Relaxed structures: InGaPAs

In InGaPAs, every P atom was replaced by N or Sb. Each began in the structure of InGaPAs, and the atoms and the lattice relaxed within its symmetry.

InGaNAs (P3m1), unstable to distortion according to a learned potential, relaxed in PBE (VASP):
{"group": "P3m1", "cell": {"a": 3.755, "c": 12.942}, "sites": [["As", "1a", 0, 0, 0.8943], ["As", "1c", "2/3", "1/3", 0.2014], ["Ga", "1a", 0, 0, 0.6965], ["Ga", "1c", "2/3", "1/3", 0.5125], ["In", "1a", 0, 0, 0.3075], ["In", "1c", "2/3", "1/3", 0.9988], ["N", "1a", 0, 0, 0.4749], ["N", "1c", "2/3", "1/3", 0.6641]]}

InGaSbAs (P3m1), relaxed in PBE (VASP):
{"group": "P3m1", "cell": {"a": 4.374, "c": 14.407}, "sites": [["As", "1a", 0, 0, 0.9314], ["As", "1c", "2/3", "1/3", 0.1806], ["Ga", "1a", 0, 0, 0.7576], ["Ga", "1c", "2/3", "1/3", 0.5064], ["In", "1a", 0, 0, 0.2431], ["In", "1c", "2/3", "1/3", 0.9942], ["Sb", "1a", 0, 0, 0.443], ["Sb", "1c", "2/3", "1/3", 0.6937]]}
